Relaxed structures: W6Cr7

In W6Cr7, every W atom was replaced by Mo or Ta. Each began in the structure of W6Cr7, and the atoms and the lattice relaxed within its symmetry.

Ta6Cr7 (R-3m), held on the lattice of W6Cr7, relaxed in PBE:
{"group": "R-3m", "cell": {"a": 4.821, "c": 26.641}, "sites": [["Cr", "3a", 0, 0, 0], ["Cr", "18h", 0.003, 0.5015, 0.4071], ["Ta", "6c", 0, 0, 0.1671], ["Ta", "6c", 0, 0, 0.3498], ["Ta", "6c", 0, 0, 0.4521]]}
